Relaxed structures: CaGa2P2

One point defect at a time was put into CaGa2P2: Ga-on-P antisite; Ca vacancy. The perfect cell has 30 atoms. Its lattice was held, and the atoms relaxed.

CaGa2P2 (P63/mmc), relaxed in PBE+D3 (CP2K):
{"group": "P6_3/mmc", "cell": {"a": 3.853, "c": 16.447}, "sites": [["Ca", "2a", 0, 0, 0], ["Ga", "4f", "1/3", "2/3", 0.1752], ["P", "4f", "1/3", "2/3", 0.6144]]}

A neutral Ga-on-P antisite in CaGa2P2 (P63/mmc), 30-atom cell, relaxed in PBE (VASP):
{"group": "P31m", "cell": {"a": 6.702, "c": 16.533}, "sites": [["Ca", "3c", 0, 0.6596, 0.5034], ["Ca", "3c", 0, 0.6662, 0.9987], ["Ga", "1a", 0, 0, 0.1753], ["Ga", "1a", 0, 0, 0.3258], ["Ga", "1a", 0, 0, 0.6313], ["Ga", "2b", "1/3", "2/3", 0.1758], ["Ga", "2b", "1/3", "2/3", 0.3269], ["Ga", "3c", 0, 0.3333, 0.8217], ["Ga", "3c", 0, 0.3481, 0.6689], ["P", "1a", 0, 0, 0.8827], ["P", "2b", "1/3", "2/3", 0.6142], ["P", "2b", "1/3", "2/3", 0.8833], ["P", "3c", 0, 0.3313, 0.3874], ["P", "3c", 0, 0.3337, 0.1147]]}

A neutral Ca vacancy in CaGa2P2 (P63/mmc), 30-atom cell, relaxed in PBE (VASP):
{"group": "P-31m", "cell": {"a": 6.702, "c": 16.533}, "sites": [["Ca", "1b", 0, 0, 0.5], ["Ca", "2c", "1/3", "2/3", 0], ["Ca", "2d", "1/3", "2/3", 0.5], ["Ga", "6k", 0, 0.3324, 0.3241], ["Ga", "6k", 0, 0.3347, 0.1715], ["P", "6k", 0, 0.3338, 0.615], ["P", "6k", 0, 0.3338, 0.8822]]}

A neutral Ca vacancy in CaGa2P2 (P63/mmc), 30-atom cell, relaxed in PBE+D3 (CP2K):
{"group": "P-31m", "cell": {"a": 6.674, "c": 16.447}, "sites": [["Ca", "1b", 0, 0, 0.5], ["Ca", "2c", "1/3", "2/3", 0], ["Ca", "2d", "1/3", "2/3", 0.5], ["Ga", "6k", 0, 0.3333, 0.3223], ["Ga", "6k", 0, 0.3341, 0.1703], ["P", "6k", 0, 0.3332, 0.8838], ["P", "6k", 0, 0.3335, 0.616]]}
